Relaxed structures: Ru

In pure Ru, one Ru atom in 36 was replaced by Fe or Au. All runs used one cell of 36 atoms, in which the atoms and the lattice relaxed.

Ru (P63/mmc), relaxed in r2SCAN+rVV10:
{"group": "P6_3/mmc", "cell": {"a": 2.695, "c": 4.256}, "sites": [["Ru", "2d", "1/3", "2/3", 0.75]]}

Ru (P63/mmc), relaxed in HSE12s:
{"group": "P6_3/mmc", "cell": {"a": 2.673, "c": 4.213}, "sites": [["Ru", "2c", "1/3", "2/3", 0.25]]}

Fe substituting for Ru in Ru (P63/mmc), 1 in 36, spin-polarized, relaxed in r2SCAN:
{"group": "P-6m2", "cell": {"a": 8.096, "c": 8.532}, "sites": [["Fe", "1a", 0, 0, 0], ["Ru", "1b", 0, 0, 0.5], ["Ru", "1c", "1/3", "2/3", 0], ["Ru", "1d", "1/3", "2/3", 0.5], ["Ru", "1e", "2/3", "1/3", 0], ["Ru", "1f", "2/3", "1/3", 0.5], ["Ru", "6l", 0.3343, 0.0006, 0], ["Ru", "6m", 0.3338, 0.0001, 0.5], ["Ru", "6n", 0.1105, 0.2211, 0.2503], ["Ru", "6n", 0.1113, 0.5556, 0.2498], ["Ru", "6n", 0.4442, 0.2221, 0.2502]]}

Fe substituting for Ru in Ru (P63/mmc), 1 in 36, spin-polarized, relaxed in PBEsol:
{"group": "P-6m2", "cell": {"a": 8.055, "c": 8.485}, "sites": [["Fe", "1a", 0, 0, 0], ["Ru", "1b", 0, 0, 0.5], ["Ru", "1c", "1/3", "2/3", 0], ["Ru", "1d", "1/3", "2/3", 0.5], ["Ru", "1e", "2/3", "1/3", 0], ["Ru", "1f", "2/3", "1/3", 0.5], ["Ru", "6l", 0.3323, 0.0003, 0], ["Ru", "6m", 0.0004, 0.3332, 0.5], ["Ru", "6n", 0.1099, 0.2198, 0.248], ["Ru", "6n", 0.1112, 0.5556, 0.2497], ["Ru", "6n", 0.4444, 0.2222, 0.2501]]}

Fe substituting for Ru in Ru (P63/mmc), 1 in 36, spin-polarized, relaxed in r2SCAN+rVV10:
{"group": "P-6m2", "cell": {"a": 8.074, "c": 8.512}, "sites": [["Fe", "1a", 0, 0, 0], ["Ru", "1b", 0, 0, 0.5], ["Ru", "1c", "1/3", "2/3", 0], ["Ru", "1d", "1/3", "2/3", 0.5], ["Ru", "1e", "2/3", "1/3", 0], ["Ru", "1f", "2/3", "1/3", 0.5], ["Ru", "6l", 0.3341, 0.0006, 0], ["Ru", "6m", 0.3337, 0, 0.5], ["Ru", "6n", 0.1105, 0.221, 0.2501], ["Ru", "6n", 0.1113, 0.5556, 0.2498], ["Ru", "6n", 0.4442, 0.2221, 0.2502]]}

Fe substituting for Ru in Ru (P63/mmc), 1 in 36, spin-polarized, relaxed in HSE06:
{"group": "P-6m2", "cell": {"a": 8.046, "c": 8.473}, "sites": [["Fe", "1a", 0, 0, 0], ["Ru", "1b", 0, 0, 0.5], ["Ru", "1c", "1/3", "2/3", 0], ["Ru", "1d", "1/3", "2/3", 0.5], ["Ru", "1e", "2/3", "1/3", 0], ["Ru", "1f", "2/3", "1/3", 0.5], ["Ru", "6l", 0.3355, 0.0007, 0], ["Ru", "6m", 0.3344, 0.0004, 0.5], ["Ru", "6n", 0.1109, 0.2219, 0.2519], ["Ru", "6n", 0.1112, 0.5556, 0.2499], ["Ru", "6n", 0.4441, 0.222, 0.2502]]}

Fe substituting for Ru in Ru (P63/mmc), 1 in 36, spin-polarized, relaxed in HSE12s (doubtful: the cells may be in different spin or electronic states, so their differences needn't come from the stated change):
{"group": "P-6m2", "cell": {"a": 8.02, "c": 8.465}, "sites": [["Fe", "1a", 0, 0, 0], ["Ru", "1b", 0, 0, 0.5], ["Ru", "1c", "1/3", "2/3", 0], ["Ru", "1d", "1/3", "2/3", 0.5], ["Ru", "1e", "2/3", "1/3", 0], ["Ru", "1f", "2/3", "1/3", 0.5], ["Ru", "6l", 0.3348, 0.0006, 0], ["Ru", "6m", 0.3342, 0.0004, 0.5], ["Ru", "6n", 0.1111, 0.5555, 0.2498], ["Ru", "6n", 0.1114, 0.2227, 0.2522], ["Ru", "6n", 0.4438, 0.2219, 0.2493]]}

Au substituting for Ru in Ru (P63/mmc), 1 in 36, relaxed in r2SCAN:
{"group": "P-6m2", "cell": {"a": 8.123, "c": 8.557}, "sites": [["Au", "1a", 0, 0, 0], ["Ru", "1b", 0, 0, 0.5], ["Ru", "1c", "1/3", "2/3", 0], ["Ru", "1d", "1/3", "2/3", 0.5], ["Ru", "1e", "2/3", "1/3", 0], ["Ru", "1f", "2/3", "1/3", 0.5], ["Ru", "6l", 0.0005, 0.3394, 0], ["Ru", "6m", 0.0001, 0.3351, 0.5], ["Ru", "6n", 0.1109, 0.5554, 0.2507], ["Ru", "6n", 0.1128, 0.2257, 0.2558], ["Ru", "6n", 0.4447, 0.2224, 0.2509]]}

Au substituting for Ru in Ru (P63/mmc), 1 in 36, relaxed in PBEsol:
{"group": "P-6m2", "cell": {"a": 8.085, "c": 8.525}, "sites": [["Au", "1a", 0, 0, 0], ["Ru", "1b", 0, 0, 0.5], ["Ru", "1c", "1/3", "2/3", 0], ["Ru", "1d", "1/3", "2/3", 0.5], ["Ru", "1e", "2/3", "1/3", 0], ["Ru", "1f", "2/3", "1/3", 0.5], ["Ru", "6l", 0.0004, 0.3391, 0], ["Ru", "6m", 0.0001, 0.3349, 0.5], ["Ru", "6n", 0.1109, 0.5555, 0.2507], ["Ru", "6n", 0.1127, 0.2254, 0.2554], ["Ru", "6n", 0.4447, 0.2224, 0.2508]]}

Au substituting for Ru in Ru (P63/mmc), 1 in 36, relaxed in r2SCAN+rVV10:
{"group": "P-6m2", "cell": {"a": 8.101, "c": 8.537}, "sites": [["Au", "1a", 0, 0, 0], ["Ru", "1b", 0, 0, 0.5], ["Ru", "1c", "1/3", "2/3", 0], ["Ru", "1d", "1/3", "2/3", 0.5], ["Ru", "1e", "2/3", "1/3", 0], ["Ru", "1f", "2/3", "1/3", 0.5], ["Ru", "6l", 0.0004, 0.3393, 0], ["Ru", "6m", 0.0001, 0.335, 0.5], ["Ru", "6n", 0.1109, 0.5554, 0.2507], ["Ru", "6n", 0.1128, 0.2255, 0.2556], ["Ru", "6n", 0.4447, 0.2224, 0.2509]]}

Au substituting for Ru in Ru (P63/mmc), 1 in 36, relaxed in HSE06:
{"group": "P-6m2", "cell": {"a": 8.07, "c": 8.486}, "sites": [["Au", "1a", 0, 0, 0], ["Ru", "1b", 0, 0, 0.5], ["Ru", "1c", "1/3", "2/3", 0], ["Ru", "1d", "1/3", "2/3", 0.5], ["Ru", "1e", "2/3", "1/3", 0], ["Ru", "1f", "2/3", "1/3", 0.5], ["Ru", "6l", 0.0005, 0.3399, 0], ["Ru", "6m", 0.0002, 0.3355, 0.5], ["Ru", "6n", 0.1108, 0.5554, 0.2508], ["Ru", "6n", 0.1129, 0.2259, 0.2564], ["Ru", "6n", 0.4448, 0.2224, 0.2512]]}

Au substituting for Ru in Ru (P63/mmc), 1 in 36, relaxed in HSE12s:
{"group": "P-6m2", "cell": {"a": 8.039, "c": 8.452}, "sites": [["Au", "1a", 0, 0, 0], ["Ru", "1b", 0, 0, 0.5], ["Ru", "1c", "1/3", "2/3", 0], ["Ru", "1d", "1/3", "2/3", 0.5], ["Ru", "1e", "2/3", "1/3", 0], ["Ru", "1f", "2/3", "1/3", 0.5], ["Ru", "6l", 0.0005, 0.34, 0], ["Ru", "6m", 0.0002, 0.3355, 0.5], ["Ru", "6n", 0.1107, 0.5553, 0.2508], ["Ru", "6n", 0.113, 0.2261, 0.2565], ["Ru", "6n", 0.4448, 0.2224, 0.2512]]}
